Relaxed structures: InAlSb2

In strained InAlSb2, one Al atom in 7 was replaced by Si or Ge. All runs used one cell of 28 atoms, in which the atoms and the lattice normal to the strained plane relaxed.

InAlSb2 (R3m), under +0.75% of biaxial strain in the (0001) plane ({111} on the underlying cubic axes), relaxed in PBEsol (VASP):
{"group": "R3m", "cell": {"a": 4.518, "c": 21.866}, "sites": [["Al", "3a", 0, 0, 0.9993], ["In", "3a", 0, 0, 0.5002], ["Sb", "3a", 0, 0, 0.1211], ["Sb", "3a", 0, 0, 0.6293]]}

Si substituting for Al in InAlSb2 (R3m), under +0.75% of biaxial strain in the (0001) plane ({111} on the underlying cubic axes), 1 in 7, relaxed in PBEsol (VASP):
{"group": "R3", "cell": {"a": 11.953, "c": 21.857}, "sites": [["Al", "9b", 0.0476, 0.2373, 0.6669], ["Al", "9b", 0.1414, 0.7123, 0.0008], ["In", "3a", 0, 0, 0.4994], ["In", "9b", 0.047, 0.2365, 0.1658], ["In", "9b", 0.1426, 0.7149, 0.5008], ["Sb", "3a", 0, 0, 0.3706], ["Sb", "3a", 0, 0, 0.8813], ["Sb", "9b", 0.046, 0.2375, 0.545], ["Sb", "9b", 0.0478, 0.2376, 0.0362], ["Sb", "9b", 0.1427, 0.714, 0.879], ["Sb", "9b", 0.1439, 0.714, 0.3713], ["Si", "3a", 0, 0, 0.0014]]}

Ge substituting for Al in InAlSb2 (R3m), under +0.75% of biaxial strain in the (0001) plane ({111} on the underlying cubic axes), 1 in 7, relaxed in PBEsol (VASP):
{"group": "R3", "cell": {"a": 11.953, "c": 21.9}, "sites": [["Al", "9b", 0.0454, 0.2357, 0.6673], ["Al", "9b", 0.1422, 0.7117, 0.0004], ["Ge", "3a", 0, 0, 0.0021], ["In", "3a", 0, 0, 0.4995], ["In", "9b", 0.0479, 0.2384, 0.1659], ["In", "9b", 0.1421, 0.7147, 0.5002], ["Sb", "3a", 0, 0, 0.3707], ["Sb", "3a", 0, 0, 0.879], ["Sb", "9b", 0.047, 0.2375, 0.5457], ["Sb", "9b", 0.0495, 0.2445, 0.037], ["Sb", "9b", 0.1421, 0.7124, 0.3711], ["Sb", "9b", 0.1435, 0.7143, 0.8786]]}
